Relaxed structures: SnGeSi3

In SnGeSi3, every Si atom was replaced by C or Pb. Each began in the structure of SnGeSi3, and the atoms and the lattice relaxed within its symmetry.

SnGeC3 (R3m), unstable to distortion according to a learned potential, relaxed in r2SCAN:
{"group": "R3m", "cell": {"a": 3.289, "c": 40.24}, "sites": [["C", "3a", 0, 0, 0.1], ["C", "3a", 0, 0, 0.3456], ["C", "3a", 0, 0, 0.5082], ["C", "3a", 0, 0, 0.6911], ["C", "3a", 0, 0, 0.9073], ["C", "3a", 0, 0, 0.9463], ["Ge", "3a", 0, 0, 0.297], ["Ge", "3a", 0, 0, 0.5562], ["Sn", "3a", 0, 0, 0.1532], ["Sn", "3a", 0, 0, 0.7451]]}

SnGeC3 (R3m), unstable to distortion according to a learned potential, relaxed in PBEsol:
{"group": "R3m", "cell": {"a": 3.274, "c": 40.203}, "sites": [["C", "3a", 0, 0, 0.1], ["C", "3a", 0, 0, 0.3458], ["C", "3a", 0, 0, 0.5083], ["C", "3a", 0, 0, 0.6909], ["C", "3a", 0, 0, 0.9075], ["C", "3a", 0, 0, 0.9462], ["Ge", "3a", 0, 0, 0.2971], ["Ge", "3a", 0, 0, 0.5563], ["Sn", "3a", 0, 0, 0.153], ["Sn", "3a", 0, 0, 0.7449]]}

SnGePb3 (Cm), unstable to distortion according to a learned potential, relaxed in r2SCAN:
{"group": "Cm", "cell": {"a": 8.104, "b": 4.669, "c": 19.537, "beta": 97.74}, "sites": [["Ge", "2a", 0.0509, 0.5, 0.6521], ["Ge", "2a", 0.2983, 0, 0.8953], ["Pb", "2a", 0.0029, 0.5, 0.51], ["Pb", "2a", 0.1012, 0, 0.3047], ["Pb", "2a", 0.1994, 0.5, 0.0996], ["Pb", "2a", 0.3459, 0, 0.0365], ["Pb", "2a", 0.3977, 0.5, 0.6949], ["Pb", "2a", 0.4513, 0.5, 0.8519], ["Sn", "2a", 0.1521, 0, 0.4554], ["Sn", "2a", 0.2503, 0.5, 0.2496]]}

SnGePb3 (Cm), unstable to distortion according to a learned potential, relaxed in PBEsol:
{"group": "Cm", "cell": {"a": 8.062, "b": 4.65, "c": 19.432, "beta": 97.7}, "sites": [["Ge", "2a", 0.0509, 0.5, 0.6526], ["Ge", "2a", 0.2984, 0, 0.8948], ["Pb", "2a", 0.0029, 0.5, 0.5102], ["Pb", "2a", 0.1012, 0, 0.3045], ["Pb", "2a", 0.1995, 0.5, 0.0997], ["Pb", "2a", 0.3457, 0, 0.0363], ["Pb", "2a", 0.3977, 0.5, 0.695], ["Pb", "2a", 0.4515, 0.5, 0.8519], ["Sn", "2a", 0.1519, 0, 0.4553], ["Sn", "2a", 0.2502, 0.5, 0.2498]]}
